Relaxed structures: NiCu3

In NiCu3, every Ni atom was replaced by Al or Co. Each began in the structure of NiCu3, and the atoms and the lattice relaxed within its symmetry.

NiCu3 (Pmm2), relaxed in PBEsol (VASP):
{"group": "Pmm2", "cell": {"a": 2.508, "b": 4.104, "c": 4.301}, "sites": [["Cu", "1a", 0, 0, 0.8321], ["Cu", "1b", 0, 0.5, 0.1712], ["Cu", "1d", 0.5, 0.5, 0.6662], ["Ni", "1c", 0.5, 0, 0.3306]]}

AlCu3 (Pmm2), relaxed in PBEsol (VASP):
{"group": "Pmm2", "cell": {"a": 2.748, "b": 4.128, "c": 4.262}, "sites": [["Al", "1c", 0.5, 0, 0.3096], ["Cu", "1a", 0, 0, 0.8123], ["Cu", "1b", 0, 0.5, 0.1876], ["Cu", "1d", 0.5, 0.5, 0.6905]]}

AlCu3 (Pmm2), held on the lattice of NiCu3, relaxed in PBEsol (VASP):
{"group": "Pmm2", "cell": {"a": 2.508, "b": 4.105, "c": 4.301}, "sites": [["Al", "1c", 0.5, 0, 0.331], ["Cu", "1a", 0, 0, 0.8319], ["Cu", "1b", 0, 0.5, 0.1669], ["Cu", "1d", 0.5, 0.5, 0.6703]]}
